Relaxed structures: Sc2PtPd

In Sc2PtPd, one Sc atom in 16 was replaced by Mn, Y or Lu. All runs used one cell of 32 atoms, in which the atoms and the lattice relaxed.

Sc2PtPd (P4/mmm), relaxed in r2SCAN:
{"group": "P4/mmm", "cell": {"a": 4.628, "c": 3.317}, "sites": [["Pd", "1a", 0, 0, 0], ["Pt", "1c", 0.5, 0.5, 0], ["Sc", "2e", 0, 0.5, 0.5]]}

Sc2PtPd (P4/mmm), relaxed in PBEsol:
{"group": "P4/mmm", "cell": {"a": 4.59, "c": 3.293}, "sites": [["Pd", "1a", 0, 0, 0], ["Pt", "1c", 0.5, 0.5, 0], ["Sc", "2e", 0, 0.5, 0.5]]}

Sc2PtPd (P4/mmm), relaxed in r2SCAN+rVV10:
{"group": "P4/mmm", "cell": {"a": 4.61, "c": 3.306}, "sites": [["Pd", "1a", 0, 0, 0], ["Pt", "1c", 0.5, 0.5, 0], ["Sc", "2e", 0, 0.5, 0.5]]}

Mn substituting for Sc in Sc2PtPd (P4/mmm), 1 in 16, spin-polarized, relaxed in r2SCAN:
{"group": "Immm", "cell": {"a": 9.218, "b": 9.234, "c": 13.227}, "sites": [["Mn", "2a", 0, 0, 0], ["Pd", "8m", 0.2471, 0, 0.3764], ["Pd", "8m", 0.2498, 0.5, 0.3751], ["Pt", "8l", 0, 0.2488, 0.3762], ["Pt", "8l", 0, 0.2525, 0.1269], ["Sc", "2b", 0, 0.5, 0.5], ["Sc", "2c", 0, 0, 0.5], ["Sc", "2d", 0, 0.5, 0], ["Sc", "4i", 0, 0, 0.2459], ["Sc", "4j", 0, 0.5, 0.2502], ["Sc", "8k", 0.25, 0.25, 0.25], ["Sc", "8n", 0.245, 0.2455, 0]]}

Mn substituting for Sc in Sc2PtPd (P4/mmm), 1 in 16, spin-polarized, relaxed in PBEsol:
{"group": "Immm", "cell": {"a": 9.139, "b": 9.146, "c": 13.133}, "sites": [["Mn", "2a", 0, 0, 0], ["Pd", "8m", 0.2475, 0, 0.3764], ["Pd", "8m", 0.2492, 0, 0.1246], ["Pt", "8l", 0, 0.249, 0.3759], ["Pt", "8l", 0, 0.2508, 0.1258], ["Sc", "2b", 0, 0.5, 0.5], ["Sc", "2c", 0, 0, 0.5], ["Sc", "2d", 0, 0.5, 0], ["Sc", "4i", 0, 0, 0.2459], ["Sc", "4j", 0, 0.5, 0.2501], ["Sc", "8k", 0.25, 0.25, 0.25], ["Sc", "8n", 0.2451, 0.245, 0]]}

Mn substituting for Sc in Sc2PtPd (P4/mmm), 1 in 16, spin-polarized, relaxed in r2SCAN+rVV10:
{"group": "Immm", "cell": {"a": 9.182, "b": 9.196, "c": 13.181}, "sites": [["Mn", "2a", 0, 0, 0], ["Pd", "8m", 0.2472, 0, 0.3764], ["Pd", "8m", 0.2499, 0.5, 0.3751], ["Pt", "8l", 0, 0.2488, 0.3761], ["Pt", "8l", 0, 0.2521, 0.1267], ["Sc", "2b", 0, 0.5, 0.5], ["Sc", "2c", 0, 0, 0.5], ["Sc", "2d", 0, 0.5, 0], ["Sc", "4i", 0, 0, 0.246], ["Sc", "4j", 0, 0.5, 0.2502], ["Sc", "8k", 0.25, 0.25, 0.25], ["Sc", "8n", 0.2451, 0.2454, 0]]}

Y substituting for Sc in Sc2PtPd (P4/mmm), 1 in 16, relaxed in r2SCAN:
{"group": "Immm", "cell": {"a": 9.29, "b": 9.304, "c": 13.314}, "sites": [["Pd", "8m", 0.2422, 0.5, 0.3714], ["Pd", "8m", 0.2487, 0, 0.3751], ["Pt", "8l", 0, 0.2484, 0.3764], ["Pt", "8l", 0, 0.2572, 0.1292], ["Sc", "2b", 0, 0.5, 0.5], ["Sc", "2c", 0, 0, 0.5], ["Sc", "2d", 0, 0.5, 0], ["Sc", "4i", 0, 0, 0.252], ["Sc", "4j", 0, 0.5, 0.2502], ["Sc", "8k", 0.25, 0.25, 0.25], ["Sc", "8n", 0.2486, 0.2474, 0.5], ["Y", "2a", 0, 0, 0]]}

Y substituting for Sc in Sc2PtPd (P4/mmm), 1 in 16, relaxed in PBEsol:
{"group": "Immm", "cell": {"a": 9.214, "b": 9.227, "c": 13.215}, "sites": [["Pd", "8m", 0.2423, 0, 0.1285], ["Pd", "8m", 0.2486, 0.5, 0.1249], ["Pt", "8l", 0, 0.243, 0.371], ["Pt", "8l", 0, 0.2515, 0.1238], ["Sc", "2a", 0, 0, 0], ["Sc", "2c", 0, 0, 0.5], ["Sc", "2d", 0, 0.5, 0], ["Sc", "4i", 0, 0, 0.2498], ["Sc", "4j", 0, 0.5, 0.2483], ["Sc", "8k", 0.25, 0.25, 0.25], ["Sc", "8n", 0.2488, 0.2523, 0], ["Y", "2b", 0, 0.5, 0.5]]}

Y substituting for Sc in Sc2PtPd (P4/mmm), 1 in 16, relaxed in r2SCAN+rVV10:
{"group": "Immm", "cell": {"a": 9.253, "b": 9.267, "c": 13.27}, "sites": [["Pd", "8m", 0.2423, 0, 0.1285], ["Pd", "8m", 0.2487, 0.5, 0.125], ["Pt", "8l", 0, 0.2429, 0.3709], ["Pt", "8l", 0, 0.2515, 0.1237], ["Sc", "2a", 0, 0, 0], ["Sc", "2c", 0, 0, 0.5], ["Sc", "2d", 0, 0.5, 0], ["Sc", "4i", 0, 0, 0.2498], ["Sc", "4j", 0, 0.5, 0.2481], ["Sc", "8k", 0.25, 0.25, 0.25], ["Sc", "8n", 0.2487, 0.2525, 0], ["Y", "2b", 0, 0.5, 0.5]]}

Lu substituting for Sc in Sc2PtPd (P4/mmm), 1 in 16, relaxed in r2SCAN:
{"group": "Immm", "cell": {"a": 9.276, "b": 9.285, "c": 13.294}, "sites": [["Lu", "2a", 0, 0, 0], ["Pd", "8m", 0.2454, 0.5, 0.3731], ["Pd", "8m", 0.2491, 0, 0.375], ["Pt", "8l", 0, 0.2491, 0.3758], ["Pt", "8l", 0, 0.2544, 0.1276], ["Sc", "2b", 0, 0.5, 0.5], ["Sc", "2c", 0, 0, 0.5], ["Sc", "2d", 0, 0.5, 0], ["Sc", "4i", 0, 0, 0.2511], ["Sc", "4j", 0, 0.5, 0.2501], ["Sc", "8k", 0.25, 0.25, 0.25], ["Sc", "8n", 0.2492, 0.2485, 0.5]]}

Lu substituting for Sc in Sc2PtPd (P4/mmm), 1 in 16, relaxed in PBEsol:
{"group": "Immm", "cell": {"a": 9.202, "b": 9.209, "c": 13.199}, "sites": [["Lu", "2a", 0, 0, 0], ["Pd", "8m", 0.2452, 0.5, 0.373], ["Pd", "8m", 0.2489, 0, 0.3751], ["Pt", "8l", 0, 0.2491, 0.3757], ["Pt", "8l", 0, 0.2545, 0.1276], ["Sc", "2b", 0, 0.5, 0.5], ["Sc", "2c", 0, 0, 0.5], ["Sc", "2d", 0, 0.5, 0], ["Sc", "4i", 0, 0, 0.2509], ["Sc", "4j", 0, 0.5, 0.2501], ["Sc", "8k", 0.25, 0.25, 0.25], ["Sc", "8n", 0.2494, 0.2487, 0.5]]}

Lu substituting for Sc in Sc2PtPd (P4/mmm), 1 in 16, relaxed in r2SCAN+rVV10:
{"group": "Immm", "cell": {"a": 9.239, "b": 9.248, "c": 13.25}, "sites": [["Lu", "2b", 0, 0.5, 0.5], ["Pd", "8m", 0.2455, 0, 0.1268], ["Pd", "8m", 0.2491, 0.5, 0.125], ["Pt", "8l", 0, 0.2458, 0.3725], ["Pt", "8l", 0, 0.2508, 0.1243], ["Sc", "2a", 0, 0, 0], ["Sc", "2c", 0, 0, 0.5], ["Sc", "2d", 0, 0.5, 0], ["Sc", "4i", 0, 0, 0.2499], ["Sc", "4j", 0, 0.5, 0.249], ["Sc", "8k", 0.25, 0.25, 0.25], ["Sc", "8n", 0.2493, 0.2515, 0]]}
